Relaxed structures: ZnGeO3

In ZnGeO3, one Ge atom in 8 was replaced by Cr, Fe or Nb. All runs used one cell of 40 atoms, in which the atoms and the lattice relaxed.

Cr substituting for Ge in ZnGeO3 (R-3), 1 in 8, spin-polarized, relaxed in r2SCAN (our DFT code):
{"group": "R3", "cell": {"a": 9.937, "c": 13.829}, "sites": [["Cr", "3a", 0, 0, 0.3434], ["Ge", "3a", 0, 0, 0.656], ["Ge", "9b", 0.0005, 0.5008, 0.6562], ["Ge", "9b", 0.1663, 0.3335, 0.6772], ["O", "9b", 0.0068, 0.6872, 0.076], ["O", "9b", 0.0073, 0.187, 0.0761], ["O", "9b", 0.0135, 0.159, 0.7427], ["O", "9b", 0.0206, 0.3471, 0.5907], ["O", "9b", 0.0224, 0.848, 0.59], ["O", "9b", 0.1531, 0.675, 0.5901], ["O", "9b", 0.161, 0.1464, 0.2566], ["O", "9b", 0.177, 0.0246, 0.411], ["Zn", "3a", 0, 0, 0.1351], ["Zn", "3a", 0, 0, 0.8676], ["Zn", "9b", 0.0009, 0.4999, 0.1328], ["Zn", "9b", 0.1666, 0.8326, 0.1999]]}

Cr substituting for Ge in ZnGeO3 (R-3), 1 in 8, spin-polarized, relaxed in PBEsol (VASP):
{"group": "R3", "cell": {"a": 9.973, "c": 13.819}, "sites": [["Cr", "3a", 0, 0, 0.3434], ["Ge", "3a", 0, 0, 0.6556], ["Ge", "9b", 0, 0.5005, 0.6558], ["Ge", "9b", 0.1664, 0.3335, 0.6777], ["O", "9b", 0.0076, 0.6876, 0.0769], ["O", "9b", 0.008, 0.1877, 0.0769], ["O", "9b", 0.0134, 0.1586, 0.7435], ["O", "9b", 0.0209, 0.3467, 0.59], ["O", "9b", 0.0224, 0.8475, 0.5895], ["O", "9b", 0.1532, 0.6753, 0.5897], ["O", "9b", 0.1596, 0.1455, 0.2563], ["O", "9b", 0.1757, 0.0242, 0.4107], ["Zn", "3a", 0, 0, 0.1349], ["Zn", "3a", 0, 0, 0.8677], ["Zn", "9b", 0.0013, 0.4999, 0.1325], ["Zn", "9b", 0.1662, 0.8327, 0.2]]}

Fe substituting for Ge in ZnGeO3 (R-3), 1 in 8, spin-polarized, relaxed in r2SCAN (our DFT code):
{"group": "R3", "cell": {"a": 9.945, "c": 13.831}, "sites": [["Fe", "3a", 0, 0, 0.3454], ["Ge", "3a", 0, 0, 0.6559], ["Ge", "9b", 0.0007, 0.501, 0.656], ["Ge", "9b", 0.1661, 0.3335, 0.677], ["O", "9b", 0.0067, 0.6876, 0.0759], ["O", "9b", 0.0074, 0.1868, 0.076], ["O", "9b", 0.0139, 0.1591, 0.7428], ["O", "9b", 0.0209, 0.3474, 0.5907], ["O", "9b", 0.0223, 0.8479, 0.59], ["O", "9b", 0.1532, 0.675, 0.5899], ["O", "9b", 0.1619, 0.1474, 0.2561], ["O", "9b", 0.1788, 0.0244, 0.4115], ["Zn", "3a", 0, 0, 0.1359], ["Zn", "3a", 0, 0, 0.8676], ["Zn", "9b", 0.1666, 0.833, 0.4658], ["Zn", "9b", 0.167, 0.3342, 0.1998]]}

Fe substituting for Ge in ZnGeO3 (R-3), 1 in 8, spin-polarized, relaxed in PBEsol (VASP) (doubtful):
{"group": "R3", "cell": {"a": 9.955, "c": 13.818}, "sites": [["Fe", "3a", 0, 0, 0.3399], ["Ge", "3a", 0, 0, 0.6559], ["Ge", "9b", 0.1667, 0.8332, 0.6778], ["Ge", "9b", 0.1672, 0.3346, 0.9895], ["O", "9b", 0.0078, 0.688, 0.0778], ["O", "9b", 0.0084, 0.1892, 0.0776], ["O", "9b", 0.0131, 0.1586, 0.7437], ["O", "9b", 0.0219, 0.3469, 0.5897], ["O", "9b", 0.0219, 0.8471, 0.5898], ["O", "9b", 0.1524, 0.6741, 0.5905], ["O", "9b", 0.1578, 0.1444, 0.2563], ["O", "9b", 0.1729, 0.0233, 0.409], ["Zn", "3a", 0, 0, 0.1349], ["Zn", "3a", 0, 0, 0.8675], ["Zn", "9b", 0.0031, 0.5005, 0.132], ["Zn", "9b", 0.1669, 0.3339, 0.2001]]}

Nb substituting for Ge in ZnGeO3 (R-3), 1 in 8, spin-polarized, relaxed in r2SCAN (our DFT code):
{"group": "R3", "cell": {"a": 10.039, "c": 13.838}, "sites": [["Ge", "3a", 0, 0, 0.6548], ["Ge", "9b", 0.001, 0.4995, 0.3437], ["Ge", "9b", 0.0093, 0.5056, 0.6556], ["Nb", "3a", 0, 0, 0.3494], ["O", "9b", 0.0048, 0.182, 0.0749], ["O", "9b", 0.0051, 0.6871, 0.0747], ["O", "9b", 0.0139, 0.1584, 0.7421], ["O", "9b", 0.0217, 0.3478, 0.591], ["O", "9b", 0.0229, 0.8486, 0.5895], ["O", "9b", 0.1567, 0.6781, 0.5889], ["O", "9b", 0.1712, 0.1512, 0.2559], ["O", "9b", 0.1716, 0.4759, 0.081], ["Zn", "3a", 0, 0, 0.1338], ["Zn", "3a", 0, 0, 0.8664], ["Zn", "9b", 0.1668, 0.334, 0.2012], ["Zn", "9b", 0.1677, 0.83, 0.4667]]}

Nb substituting for Ge in ZnGeO3 (R-3), 1 in 8, spin-polarized, relaxed in PBEsol (VASP):
{"group": "R3", "cell": {"a": 10.084, "c": 13.872}, "sites": [["Ge", "3a", 0, 0, 0.6544], ["Ge", "9b", 0.0015, 0.4999, 0.3442], ["Ge", "9b", 0.009, 0.5054, 0.6545], ["Nb", "3a", 0, 0, 0.3503], ["O", "9b", 0.0062, 0.1846, 0.0759], ["O", "9b", 0.0071, 0.6884, 0.0755], ["O", "9b", 0.0136, 0.158, 0.7428], ["O", "9b", 0.0209, 0.3465, 0.5905], ["O", "9b", 0.0221, 0.8471, 0.5891], ["O", "9b", 0.1569, 0.6787, 0.5885], ["O", "9b", 0.1672, 0.1473, 0.2557], ["O", "9b", 0.1746, 0.4819, 0.0808], ["Zn", "3a", 0, 0, 0.1312], ["Zn", "3a", 0, 0, 0.8658], ["Zn", "9b", 0.0012, 0.5009, 0.8681], ["Zn", "9b", 0.1674, 0.8292, 0.4672]]}
